Relaxed structures: Hf3Zn2In

Films of Hf3Zn2In were cut with (110) or (101) faces. Each has the bulk's composition, and bare surfaces. Indices refer to the conventional cell of the ordered crystal (P4/mmm). On the tetragonal axes of the simpler crystal in which Zn and In aren't told apart, (110) is of the type {110} and (101) is of the type {301}. The in-plane lattice was held at the bulk's, and all atoms relaxed.

Hf3Zn2In (P4/mmm), relaxed in r2SCAN+rVV10:
{"group": "P4/mmm", "cell": {"a": 3.027, "c": 12.219}, "sites": [["Hf", "1a", 0, 0, 0], ["Hf", "2g", 0, 0, 0.31], ["In", "1d", 0.5, 0.5, 0.5], ["Zn", "2h", 0.5, 0.5, 0.157]]}

The (110) surface of Hf3Zn2In (P4/mmm), 8.5 Å film, relaxed in r2SCAN:
24
Lattice="12.286 0 0 0 4.2976 0 0 0 19.381" pbc="T T F"
In 6.143 0 6.334
Hf 0 2.149 6.527
Hf 3.835 2.149 6.514
Hf 8.451 2.149 6.514
Zn 1.931 0 6.578
Zn 10.355 0 6.578
In 6.143 2.149 8.542
Hf 3.857 0 8.636
Hf 8.429 0 8.636
Zn 1.955 2.149 8.58
Zn 10.331 2.149 8.58
Hf 0 0 8.666
Hf 0 2.149 10.715
Hf 3.857 2.149 10.745
Hf 8.429 2.149 10.745
Zn 1.955 0 10.801
In 6.143 0 10.839
Zn 10.331 0 10.801
Zn 1.931 2.149 12.803
Zn 10.355 2.149 12.803
Hf 0 0 12.854
Hf 3.835 0 12.867
Hf 8.451 0 12.867
In 6.143 2.149 13.047

The (110) surface of Hf3Zn2In (P4/mmm), 8.5 Å film, relaxed in PBEsol:
24
Lattice="12.2399 0 0 0 4.254 0 0 0 19.381" pbc="T T F"
In 6.12 0 6.369
Hf 3.827 2.127 6.544
Hf 8.413 2.127 6.544
Zn 1.928 0 6.605
Zn 10.312 0 6.605
Hf 0 2.127 6.555
Hf 3.842 0 8.643
Hf 8.398 0 8.643
Zn 1.948 2.127 8.591
In 6.12 2.127 8.557
Zn 10.292 2.127 8.591
Hf 0 0 8.668
Hf 0 2.127 10.713
Hf 3.842 2.127 10.738
Hf 8.398 2.127 10.738
Zn 1.948 0 10.79
In 6.12 0 10.824
Zn 10.292 0 10.79
Hf 0 0 12.826
Hf 3.827 0 12.837
Hf 8.413 0 12.837
Zn 1.928 2.127 12.776
Zn 10.312 2.127 12.776
In 6.12 2.127 13.012

The (110) surface of Hf3Zn2In (P4/mmm), 8.5 Å film, relaxed in r2SCAN+rVV10:
24
Lattice="12.217 0 0 0 4.2809 0 0 0 19.381" pbc="T T F"
In 6.108 0 6.344
Hf 0 2.14 6.525
Hf 3.812 2.14 6.515
Hf 8.405 2.14 6.515
Zn 1.919 0 6.586
Zn 10.298 0 6.586
In 6.108 2.14 8.548
Hf 3.836 0 8.639
Hf 8.381 0 8.639
Zn 1.944 2.14 8.584
Zn 10.273 2.14 8.584
Hf 0 0 8.668
Hf 0 2.14 10.713
Hf 3.836 2.14 10.742
Hf 8.381 2.14 10.742
Zn 1.944 0 10.797
In 6.108 0 10.833
Zn 10.273 0 10.797
Zn 1.919 2.14 12.795
Zn 10.298 2.14 12.795
Hf 0 0 12.856
Hf 3.812 0 12.866
Hf 8.405 0 12.866
In 6.108 2.14 13.037

The (101) surface of Hf3Zn2In (P4/mmm), 11.7 Å film, relaxed in r2SCAN:
24
Lattice="12.6563 0 0 0 3.0389 0 0 0 23.7654" pbc="T T F"
Zn 1.398 1.519 6.622
Hf 8.277 0 6.713
In 5.647 1.519 7.251
Hf 11.865 0 7.418
Hf 3.108 0 8.286
Zn 9.694 1.519 8.544
Zn 0.816 1.519 9.375
Hf 7.483 0 9.547
Hf 11.233 0 10.416
In 4.905 1.519 10.358
Hf 2.345 0 11.314
Zn 8.956 1.519 11.479
Zn 0.096 1.519 12.287
Hf 6.707 0 12.452
Hf 10.475 0 13.35
In 4.147 1.519 13.407
Hf 1.569 0 14.218
Zn 8.236 1.519 14.39
Zn 12.014 1.519 15.221
Hf 5.944 0 15.48
Hf 9.843 0 16.347
In 3.405 1.519 16.514
Hf 0.775 0 17.053
Zn 7.654 1.519 17.144

The (101) surface of Hf3Zn2In (P4/mmm), 11.7 Å film, relaxed in PBEsol:
24
Lattice="12.6041 0 0 0 3.008 0 0 0 23.7654" pbc="T T F"
Zn 1.38 1.504 6.646
Hf 8.201 0 6.782
In 5.578 1.504 7.305
Hf 11.814 0 7.535
Hf 3.049 0 8.338
Zn 9.631 1.504 8.582
Zn 0.801 1.504 9.446
Hf 7.426 0 9.569
In 4.871 1.504 10.369
Hf 11.166 0 10.454
Hf 2.344 0 11.334
Zn 8.897 1.504 11.485
Zn 0.117 1.504 12.28
Hf 6.671 0 12.432
Hf 10.452 0 13.312
In 4.144 1.504 13.397
Hf 1.589 0 14.196
Zn 8.213 1.504 14.319
Zn 11.988 1.504 15.184
Hf 5.966 0 15.427
Hf 9.805 0 16.23
In 3.436 1.504 16.461
Hf 0.813 0 16.984
Zn 7.635 1.504 17.12

The (101) surface of Hf3Zn2In (P4/mmm), 11.7 Å film, relaxed in r2SCAN+rVV10:
24
Lattice="12.5864 0 0 0 3.0271 0 0 0 23.7654" pbc="T T F"
Zn 1.406 1.514 6.622
Hf 8.261 0 6.722
In 5.628 1.514 7.261
Hf 11.804 0 7.423
Hf 3.098 0 8.299
Zn 9.643 1.514 8.576
Zn 0.816 1.514 9.373
Hf 7.438 0 9.551
Hf 11.179 0 10.42
In 4.878 1.514 10.368
Hf 2.326 0 11.315
Zn 8.912 1.514 11.465
Zn 0.09 1.514 12.3
Hf 6.676 0 12.451
Hf 10.409 0 13.345
In 4.124 1.514 13.397
Hf 1.564 0 14.215
Zn 8.186 1.514 14.392
Zn 11.945 1.514 15.189
Hf 5.904 0 15.467
Hf 9.784 0 16.342
In 3.374 1.514 16.504
Hf 0.741 0 17.044
Zn 7.596 1.514 17.143
